Crystal record: ZnP2 (P63/mmc)

This crystal was built from HgP2 (P63/mmc) by replacing Hg by Zn.

PBEsol: plane-wave DFT (our DFT code), gave the structure
HSE06: hybrid DFT (our DFT code), relaxed for itself
HISS+SOC: hybrid DFT (our DFT code), relaxed for itself

Computing times, on virtual CPUs of a shared AMD EPYC server
Method | k-points | One run
PBEsol (our DFT code) | 13×13×3 | 23 s on 1 CPU
r2SCAN (our DFT code) | 13×13×3 | 16 s on 1 CPU
HISS+SOC (our DFT code) | 11×11×3 | 3.2 min on 8 CPUs
HSE06 (our DFT code) | 11×11×3 | 46 s on 2 CPUs
One run is the wall time to compute the 6-atom cell from scratch, at fixed geometry with those k-points, plus any analysis of its bands, orbitals and charges, which differs between methods.

The cell's proportions changed by 44% as it relaxed. PBEsol: This metal's shear constants change too much with the k-mesh or smearing to give. The formation energy's elemental references include orthorhombic P. HSE06 tends to make a metal's bands too wide and its moments too large, so a GGA is often nearer to measurement. HISS+SOC tends to make a metal's bands too wide and its moments too large, so a GGA is often nearer to measurement. HISS is a doubly range-separated hybrid on PBE, with exact exchange only at middle range. The density of states is a broadened average over interpolated bands, and can be 20% or more from the value at the Fermi level itself.

The crystal is hexagonal (P63/mmc). Its primitive cell in fractional coordinates:
a, b, c = 3.307, 3.307, 9.716 Å; α, β, γ = 90°, 90°, 120°
P 0.3333 0.6667 0.0681
P 0.6667 0.3333 0.9319
P 0.6667 0.3333 0.5681
P 0.3333 0.6667 0.4319
Zn 0 0 0.25
Zn 0 0 0.75

Method | Formation energy (eV/atom) | Volume per atom (Å³) | Bulk modulus (GPa) | Density of states at E_F (states/eV per atom)
PBEsol | 0.055 | 15.33 | 90 | 0.34
HSE06 | 0.150 | 15.83 | 82 | 0.30
HISS+SOC | n/a | 15.65 | n/a | 0.29

It has no band gap in PBEsol. It has none in HISS+SOC or HSE06 either. With 17×17×4 k-points in place of 13×13×3, PBEsol gives a density of states at E_F of 0.38 states/eV per atom. The machine-learned potential MACE-MPA-0 disagrees on the bulk modulus, giving 50 GPa. Local-orbital vdW-DF-cx in the program SIESTA has no result, as it relaxes the parent to another structure.

A sample of this composition has been made, with a cell that fits P43212 (quoted by Shportko et al., 2016).

At 0 K, PBEsol finds no imaginary vibration at the zone centre, though BEEF-vdW in the program VASP finds it unstable, with imaginary vibration at the zone centre (down to 26i cm⁻¹). In PBEsol it is unstable against its elements.